Computed properties of HfZr2B6 (R-3m)

HfZr2B6 was modelled from HfB2 (P6/mmm) by replacing 66.7% of the Hf by Zr in an ordered pattern.

VASP relaxed the cell in PBEsol, with PBE PAW potentials (B, Zr_sv, Hf_pv), a 520 eV cutoff, Gaussian smearing of 0.1 eV. A copy was also relaxed with the machine-learned potential PET-OMAD-S.

Computing times, on virtual CPUs of a shared server
Method | k-points | One run
PBEsol (VASP) | 7×7×7 | 52 s on 1 CPU
PET-OMAD-S | n/a | under 1 s on 1 CPU
One run is the wall time to compute the 9-atom cell from scratch, at fixed geometry with those k-points, plus any analysis of its bands, orbitals and charges, which differs between methods.

The thermal expansion is from quasi-harmonic theory to first order, for the perfect crystal. Against 85 measured crystals, PBEsol's mean coefficient was typically 8% off in insulators and 12% in metals, mostly too low, and one time in ten a quarter off or more. The phonons were computed in supercells, with k-meshes of their own and a smearing of 0.3 eV. The learned potential's expansion is only a rough guide: typically 10% off PBEsol's, and at times a third or more. A metal's electrons add a small part, which the learned potential leaves out. The heat capacity is that of harmonic phonons and any free electrons at the static lattice, with the work of expansion. Against 97 measured crystals, PBEsol's heat capacity was typically 1.5% off, and one time in ten 5% or more. The k-mesh alone can make changes of about 3% in the density of states, so its trend here is hardly resolved.

The crystal is trigonal, R-3m (No. 166, hexagonal axes), with a = 5.448 Å, c = 10.471 Å. Its sites are B 18f (0, 0.3340, 0); Zr 6c (0, 0, 0.1663); Hf 3b (0, 0, 1/2).

At 0 K, PBEsol finds no imaginary vibration at the zone centre.

Property | PBEsol | PET-OMAD-S
Formation energy (eV/atom) | −1.086 | −1.072
Volume per atom (Å³) | 9.97 | 9.97
Mean linear thermal expansion coefficient at 300 K (10⁻⁶/K) | 4.66 | 5.57
Heat capacity at constant pressure at 300 K (J/(K·mol of atoms)) | 16.1 | 16.8

It has no band gap in PBEsol, and the states at the Fermi level are mainly Zr d, B p and Hf d.